Relaxed structures: AgAlS2

In AgAlS2, one Ag atom in 9 was replaced by Co or Hg. All runs used one cell of 36 atoms, in which the atoms and the lattice relaxed.

Co substituting for Ag in AgAlS2 (P3m1), 1 in 9, spin-polarized, relaxed in r2SCAN:
{"group": "R3m", "cell": {"a": 10.539, "c": 20.389}, "sites": [["Ag", "3a", 0, 0, 0.3334], ["Ag", "3a", 0, 0, 0.6649], ["Ag", "18c", 0.0053, 0.3173, 0.6658], ["Al", "9b", 0.2186, 0.1093, 0.1532], ["Al", "9b", 0.222, 0.111, 0.8255], ["Al", "9b", 0.2222, 0.4444, 0.1513], ["Co", "3a", 0, 0, 0.0044], ["S", "3a", 0, 0, 0.2152], ["S", "3a", 0, 0, 0.5458], ["S", "3a", 0, 0, 0.8911], ["S", "9b", 0.1072, 0.2143, 0.0817], ["S", "9b", 0.1091, 0.5545, 0.0849], ["S", "9b", 0.1091, 0.2182, 0.7568], ["S", "18c", 0.0009, 0.3369, 0.881]]}

Co substituting for Ag in AgAlS2 (P3m1), 1 in 9, spin-polarized, relaxed in PBEsol:
{"group": "R3m", "cell": {"a": 10.468, "c": 20.09}, "sites": [["Ag", "3a", 0, 0, 0.3349], ["Ag", "3a", 0, 0, 0.6652], ["Ag", "18c", 0.0093, 0.3132, 0.6663], ["Al", "9b", 0.2175, 0.1087, 0.1531], ["Al", "9b", 0.222, 0.111, 0.4832], ["Al", "9b", 0.2221, 0.1111, 0.8269], ["Co", "3a", 0, 0, 0.0067], ["S", "3a", 0, 0, 0.2168], ["S", "3a", 0, 0, 0.5456], ["S", "3a", 0, 0, 0.894], ["S", "9b", 0.1055, 0.211, 0.0785], ["S", "9b", 0.1074, 0.5537, 0.0825], ["S", "9b", 0.1085, 0.217, 0.7569], ["S", "18c", 0.0012, 0.3385, 0.8818]]}

Co substituting for Ag in AgAlS2 (P3m1), 1 in 9, spin-polarized, relaxed in r2SCAN+rVV10:
{"group": "R3m", "cell": {"a": 10.492, "c": 20.33}, "sites": [["Ag", "3a", 0, 0, 0.3333], ["Ag", "3a", 0, 0, 0.665], ["Ag", "18c", 0.0049, 0.3164, 0.6658], ["Al", "9b", 0.2186, 0.1093, 0.1531], ["Al", "9b", 0.222, 0.111, 0.8257], ["Al", "9b", 0.2221, 0.4442, 0.1511], ["Co", "3a", 0, 0, 0.0044], ["S", "3a", 0, 0, 0.2153], ["S", "3a", 0, 0, 0.546], ["S", "3a", 0, 0, 0.8916], ["S", "9b", 0.1073, 0.2146, 0.0812], ["S", "9b", 0.1089, 0.5545, 0.0846], ["S", "9b", 0.109, 0.2179, 0.7567], ["S", "18c", 0.0011, 0.3372, 0.8812]]}

Hg substituting for Ag in AgAlS2 (P3m1), 1 in 9, relaxed in r2SCAN:
{"group": "R3m", "cell": {"a": 10.569, "c": 20.836}, "sites": [["Ag", "3a", 0, 0, 0.3343], ["Ag", "3a", 0, 0, 0.6686], ["Ag", "18c", 0.0033, 0.2952, 0.998], ["Al", "9b", 0.2171, 0.1085, 0.4901], ["Al", "9b", 0.2189, 0.4378, 0.4811], ["Al", "9b", 0.221, 0.442, 0.8257], ["Hg", "3a", 0, 0, 0.9896], ["S", "3a", 0, 0, 0.218], ["S", "3a", 0, 0, 0.5519], ["S", "3a", 0, 0, 0.8655], ["S", "9b", 0.1036, 0.5518, 0.4161], ["S", "9b", 0.1069, 0.5534, 0.7616], ["S", "9b", 0.1091, 0.2181, 0.4207], ["S", "18c", 0.0047, 0.3358, 0.5489]]}

Hg substituting for Ag in AgAlS2 (P3m1), 1 in 9, relaxed in PBEsol:
{"group": "R3m", "cell": {"a": 10.511, "c": 20.539}, "sites": [["Ag", "3a", 0, 0, 0.3352], ["Ag", "3a", 0, 0, 0.6702], ["Ag", "18c", 0.0046, 0.2916, 0.9985], ["Al", "9b", 0.2159, 0.1079, 0.4902], ["Al", "9b", 0.2186, 0.4373, 0.4801], ["Al", "9b", 0.2206, 0.4413, 0.8264], ["Hg", "3a", 0, 0, 0.9897], ["S", "3a", 0, 0, 0.2192], ["S", "3a", 0, 0, 0.5536], ["S", "3a", 0, 0, 0.8648], ["S", "9b", 0.1024, 0.5512, 0.4139], ["S", "9b", 0.1068, 0.5534, 0.7616], ["S", "9b", 0.1087, 0.2174, 0.4187], ["S", "18c", 0.0056, 0.3357, 0.5498]]}

Hg substituting for Ag in AgAlS2 (P3m1), 1 in 9, relaxed in r2SCAN+rVV10:
{"group": "R3m", "cell": {"a": 10.518, "c": 20.756}, "sites": [["Ag", "3a", 0, 0, 0.3342], ["Ag", "3a", 0, 0, 0.6683], ["Ag", "18c", 0.0043, 0.2982, 0.9983], ["Al", "9b", 0.2175, 0.1087, 0.4899], ["Al", "9b", 0.2191, 0.4382, 0.4812], ["Al", "9b", 0.221, 0.4419, 0.8257], ["Hg", "3a", 0, 0, 0.9904], ["S", "3a", 0, 0, 0.2182], ["S", "3a", 0, 0, 0.5517], ["S", "3a", 0, 0, 0.8663], ["S", "9b", 0.1039, 0.552, 0.4159], ["S", "9b", 0.1073, 0.5536, 0.7612], ["S", "9b", 0.1093, 0.2187, 0.4198], ["S", "18c", 0.0046, 0.3354, 0.5492]]}
